Computed properties of CaSc2FeO6 (R-3)

This crystal was modelled from SrLa2FeO6 (R-3; itself made from CaLa2FeO6 by substitution) by replacing Sr by Ca, then replacing La by Sc.

Method
Structure relaxed by PBEsol in the program VASP. Relaxed separately: the machine-learned potential MACE-MPA-0.

Computing times, on virtual CPUs of a shared server
Method | k-points | One run
PBEsol (VASP) | 7×7×7 | 1.8 min on 8 CPUs
MACE-MPA-0 | n/a | under 1 s on 1 CPU
One run is the wall time to compute the 10-atom cell from scratch, at fixed geometry with those k-points, plus any analysis of its bands, orbitals and charges, which differs between methods.

The density of states is a broadened average over interpolated bands, and can be 20% or more from the value at the Fermi level itself. PBEsol often misses the gap of magnetic compounds like this one. The spins were started parallel, and another order may lie lower.

Structure
The crystal is trigonal, R-3 (No. 148, hexagonal axes), with a = 5.485 Å, c = 13.318 Å. Its sites are O 18f (0.2784, 0.2720, 0.0853); Fe 3a (0, 0, 0); Ca 3b (0, 0, 1/2); Sc 6c (0, 0, 0.2055).

Properties
Property | PBEsol | MACE-MPA-0
Formation energy (eV/atom) | −2.719 | n/a
Spin moment per atom (μB) | 0.20 | n/a
Volume per atom (Å³) | 11.57 | 12.78
Bulk modulus (GPa) | n/a | 76
Density of states at E_F (states/eV per atom) | 0.55 | n/a

It has no band gap in PBEsol, and the states at the Fermi level are mainly Fe d.

Stability
At 0 K, MACE-MPA-0 finds it unstable, with imaginary vibration in a supercell of 80 atoms (down to 52i cm⁻¹).